Relaxed structures: As2Pb2O7

In As2Pb2O7, every As atom was replaced by Y or Bi. Each began in the structure of As2Pb2O7, and the atoms and the lattice relaxed within its symmetry.

Bi2Pb2O7 (Fd-3m), unstable to distortion according to a learned potential, relaxed in PBE (VASP):
{"group": "Fd-3m", "origin": 2, "cell": {"a": 11.254}, "sites": [["Bi", "16c", 0, 0, 0], ["O", "8b", 0.125, 0.125, 0.625], ["O", "48f", 0.0756, 0.375, 0.375], ["Pb", "16d", 0, 0, 0.5]]}
